Sr4GeTe5 (I4/mmm)

This crystal was derived from Ca4SnTe5 (I4/mmm) by replacing Ca by Sr, then replacing Sn by Ge.

Method
We optimised the atoms and lattice with plane-wave r2SCAN in our DFT code, keeping the symmetry. We then ran G0W0@HSE06 (VASP) on the result. For comparison we relaxed it with PBEsol (our DFT code).

Computing times, on virtual CPUs of a shared AMD EPYC server
Method | k-points | One run
r2SCAN (our DFT code) | 6×6×6 | 2 min on 1 CPU
PBEsol (our DFT code) | 6×6×6 | 71 s on 1 CPU
SCAN+rVV10 (VASP) | 6×6×6 | not given
r2SCAN+SOC (our DFT code) | 6×6×6 | 2 min on 6 CPUs
sX-LDA (VASP) | 3×3×3 | not given
HSE06 (VASP) | 3×3×3 | not given
G0W0@HSE06 (VASP) | 2×2×2 | not given
evGW0@r2SCAN (VASP) | 2×2×2 | not given
One run is the wall time to compute the 10-atom cell from scratch, at fixed geometry with those k-points, plus any analysis of its bands, orbitals and charges, which differs between methods.

A machine-learned potential finds that this structure, once disturbed, distorts and gains at least 30 meV per atom. The G0W0@HSE06 gap is rough, as its basis and k-mesh aren't fully converged. Spin-orbit coupling is left out of the properties listed below, though the crystal holds Te.

Properties
Band gap (eV): r2SCAN gives 1.35, G0W0@HSE06 gives 1.68, PBEsol gives 1.05
Formation energy (eV/atom): r2SCAN gives −1.571, PBEsol gives −1.350
Volume per atom (Å³): r2SCAN gives 35.80, PBEsol gives 34.21
Bulk modulus (GPa): PBEsol gives 38
Harmonic-mean electron mass (m_e): r2SCAN gives 0.195, PBEsol gives 0.171
Harmonic-mean hole mass (m_e): PBEsol gives 0.38

In r2SCAN the valence edge is mainly Te p; the conduction edge is mainly Ge p. The self-consistent evGW0@r2SCAN in the program VASP gives a band gap of 1.60 eV.

Stability
At 0 K, r2SCAN finds it unstable, with imaginary vibration at the zone centre (down to 138i cm⁻¹).

Structure
The crystal is tetragonal, I4/mmm (No. 139), with a = 4.660 Å, c = 32.975 Å. Its sites are Sr 4e (0, 0, 0.1982), 4e (0, 0, 0.4021); Ge 2a (0, 0, 0); Te 2b (0, 0, 1/2), 4e (0, 0, 0.0947), 4e (0, 0, 0.3004). Sr has 6 Te at 3.23 to 3.41 Å; Ge has 6 Te at 3.12 to 3.30 Å.